Relaxed structures: AuS2Br

In AuS2Br, every Br atom was replaced by Cl or I. Each began in the structure of AuS2Br, and the atoms and the lattice relaxed within its symmetry.

AuS2Br (C2221), relaxed in rVV10 (our DFT code):
{"group": "C222_1", "cell": {"a": 8.564, "b": 11.606, "c": 4.316}, "sites": [["Au", "4a", 0.2174, 0, 0.5], ["Br", "4b", 0, 0.1339, 0.75], ["S", "8c", 0.111, 0.3817, 0.3046]]}

AuS2Br (C2221), relaxed in BEEF-vdW (VASP):
{"group": "C222_1", "cell": {"a": 8.597, "b": 12.178, "c": 4.606}, "sites": [["Au", "4a", 0.2182, 0, 0.5], ["Br", "4b", 0, 0.1246, 0.75], ["S", "8c", 0.1097, 0.3924, 0.297]]}

AuS2Br (C2221), relaxed in r2SCAN+D4 (our DFT code):
{"group": "C222_1", "cell": {"a": 8.441, "b": 11.752, "c": 4.26}, "sites": [["Au", "4a", 0.2177, 0, 0.5], ["Br", "4b", 0, 0.1284, 0.75], ["S", "8c", 0.1117, 0.3851, 0.3009]]}

AuS2Br (C2221), relaxed in rev-vdW-DF2 (CP2K):
{"group": "C222_1", "cell": {"a": 8.525, "b": 11.748, "c": 4.252}, "sites": [["Au", "4a", 0.216, 0, 0.5], ["Br", "4b", 0, 0.1315, 0.75], ["S", "8c", 0.1117, 0.3842, 0.3062]]}

AuS2Cl (C2221), relaxed in rVV10 (our DFT code):
{"group": "C222_1", "cell": {"a": 8.392, "b": 10.897, "c": 4.388}, "sites": [["Au", "4a", 0.2136, 0, 0.5], ["Cl", "4b", 0, 0.1287, 0.75], ["S", "8c", 0.1131, 0.3759, 0.3032]]}

AuS2Cl (C2221), relaxed in BEEF-vdW (VASP):
{"group": "C222_1", "cell": {"a": 8.413, "b": 11.472, "c": 4.642}, "sites": [["Au", "4a", 0.2141, 0, 0.5], ["Cl", "4b", 0, 0.1198, 0.75], ["S", "8c", 0.1119, 0.387, 0.2964]]}

AuS2Cl (C2221), relaxed in r2SCAN+D4 (our DFT code):
{"group": "C222_1", "cell": {"a": 8.269, "b": 11.103, "c": 4.293}, "sites": [["Au", "4a", 0.2136, 0, 0.5], ["Cl", "4b", 0, 0.1236, 0.75], ["S", "8c", 0.1137, 0.3795, 0.3004]]}

AuS2I (C2221), unstable to distortion according to a learned potential, relaxed in rVV10 (our DFT code):
{"group": "C222_1", "cell": {"a": 8.783, "b": 12.302, "c": 4.354}, "sites": [["Au", "4a", 0.2211, 0, 0.5], ["I", "4b", 0, 0.1391, 0.75], ["S", "8c", 0.1087, 0.3883, 0.3044]]}

AuS2I (C2221), unstable to distortion according to a learned potential, relaxed in BEEF-vdW (VASP):
{"group": "C222_1", "cell": {"a": 8.829, "b": 13.006, "c": 4.617}, "sites": [["Au", "4a", 0.2222, 0, 0.5], ["I", "4b", 0, 0.1289, 0.75], ["S", "8c", 0.1072, 0.3985, 0.2969]]}

AuS2I (C2221), unstable to distortion according to a learned potential, relaxed in r2SCAN+D4 (our DFT code):
{"group": "C222_1", "cell": {"a": 8.67, "b": 12.446, "c": 4.322}, "sites": [["Au", "4a", 0.2221, 0, 0.5], ["I", "4b", 0, 0.1334, 0.75], ["S", "8c", 0.1092, 0.3917, 0.2999]]}

AuS2I (C2221), unstable to distortion according to a learned potential, relaxed in rev-vdW-DF2 (CP2K):
{"group": "C222_1", "cell": {"a": 8.77, "b": 12.423, "c": 4.334}, "sites": [["Au", "4a", 0.2219, 0, 0.5], ["I", "4b", 0, 0.1377, 0.75], ["S", "8c", 0.1091, 0.3912, 0.3046]]}

AuS2Cl (C2221), held on the lattice of AuS2Br, relaxed in rVV10 (our DFT code):
{"group": "C222_1", "cell": {"a": 8.564, "b": 11.606, "c": 4.316}, "sites": [["Au", "4a", 0.2141, 0, 0.5], ["Cl", "4b", 0, 0.1217, 0.75], ["S", "8c", 0.1112, 0.3829, 0.3025]]}

AuS2Cl (C2221), held on the lattice of AuS2Br, relaxed in BEEF-vdW (VASP):
{"group": "C222_1", "cell": {"a": 8.597, "b": 12.178, "c": 4.608}, "sites": [["Au", "4a", 0.2152, 0, 0.5], ["Cl", "4b", 0, 0.1122, 0.75], ["S", "8c", 0.1098, 0.3938, 0.296]]}

AuS2Cl (C2221), held on the lattice of AuS2Br, relaxed in r2SCAN+D4 (our DFT code):
{"group": "C222_1", "cell": {"a": 8.442, "b": 11.751, "c": 4.26}, "sites": [["Au", "4a", 0.2145, 0, 0.5], ["Cl", "4b", 0, 0.1163, 0.75], ["S", "8c", 0.1118, 0.3867, 0.2996]]}
